Computed properties of EuScMn4P4 (P2/m)

The starting structure is that of EuMn2As2 (P-3m1), with half of the Eu replaced by Sc and As replaced by P in one ordered arrangement.

VASP relaxed the cell in PBEsol, with PBE PAW potentials (P, Sc_sv, Mn_pv, Eu), a 500 eV cutoff, Gaussian smearing of 0.1 eV. A copy was also relaxed with the machine-learned potential SevenNet-0.

Computing times, on virtual CPUs of a shared server
Method | k-points | One run
PBEsol (VASP) | 5×9×5 | 7.1 min on 16 CPUs
SevenNet-0 | n/a | under 1 s on 1 CPU
One run is the wall time to compute the 10-atom cell from scratch, at fixed geometry with those k-points, plus any analysis of its bands, orbitals and charges, which differs between methods.

The density of states is a broadened average over interpolated bands, and can be 20% or more from the value at the Fermi level itself. The formation energy's elemental references include antiferromagnetic fcc Mn and orthorhombic P. PBEsol: Without U the 4f levels lie too near the Fermi level. The spins were started parallel, and another order may lie lower. The k-mesh alone can make changes of about 3% in the density of states, so its trend here is hardly resolved.

The crystal is monoclinic (P2/m). Its primitive cell in POSCAR format:
EuScMn4P4
1.0
0 -0.0078 -6.446
-3.7359 0 0
0 6.3883 0.001
P Sc Mn Eu
4 1 4 1
Direct
0.3405 0 0.734
0.1727 0.5 0.2761
0.8273 0.5 0.7239
0.6595 0 0.266
0.5 0.5 0
0.3347 0 0.3811
0.1703 0.5 0.6265
0.8297 0.5 0.3735
0.6653 0 0.6189
0 0 0

At 0 K, SevenNet-0 finds no imaginary vibration in a supercell of 80 atoms.

Property | Method and value
Formation energy (eV/atom) | PBEsol gives −0.828, SevenNet-0 gives −0.768
Spin moment per atom (μB) | PBEsol gives 1.41
Volume per atom (Å³) | PBEsol gives 15.38, SevenNet-0 gives 16.01
Bulk modulus (GPa) | SevenNet-0 gives 91
Density of states at E_F (states/eV per atom) | PBEsol gives 0.78

It has no band gap in PBEsol, and the states at the Fermi level are mainly Mn d and Eu f.